Relaxed structures: VOClBr

Sheets with different numbers of (001) layers were taken from layered VOClBr, stacked as in the bulk. Indices refer to the conventional cell of the ordered crystal (Imm2). Each sheet stands free in vacuum, and its atoms and in-plane lattice relaxed.

A sheet of VOClBr (Imm2), 1 layer, spin-polarized, relaxed in PBE+D3(BJ) (VASP):
4
Lattice="3.5336 0 0 0 3.5978 0 0 0 16.4243" pbc="T T F"
Cl 1.767 1.799 6.49
O 0 0 8.111
V 0 1.799 8.108
Br 1.767 1.799 9.939

A sheet of VOClBr (Imm2), 2 layers, spin-polarized, relaxed in PBE+D3(BJ) (VASP):
8
Lattice="3.5379 0 0 0 3.5977 0 0 0 22.5416" pbc="T T F"
Cl 1.769 1.799 6.461
O 0 0 8.083
V 0 1.799 8.081
Br 1.769 1.799 9.899
Cl 0 0 12.643
V 1.769 0 14.26
O 1.769 1.799 14.254
Br 0 0 16.086

A sheet of VOClBr (Imm2), 3 layers, spin-polarized, relaxed in PBE+D3(BJ) (VASP):
12
Lattice="3.5396 0 0 0 3.5976 0 0 0 28.6589" pbc="T T F"
Cl 1.77 1.799 6.444
O 0 0 8.065
V 0 1.799 8.063
Br 1.77 1.799 9.88
Cl 0 0 12.613
V 1.77 0 14.233
O 1.77 1.799 14.225
Br 0 0 16.046
Cl 1.77 1.799 18.779
O 0 0 20.389
V 0 1.799 20.395
Br 1.77 1.799 22.221
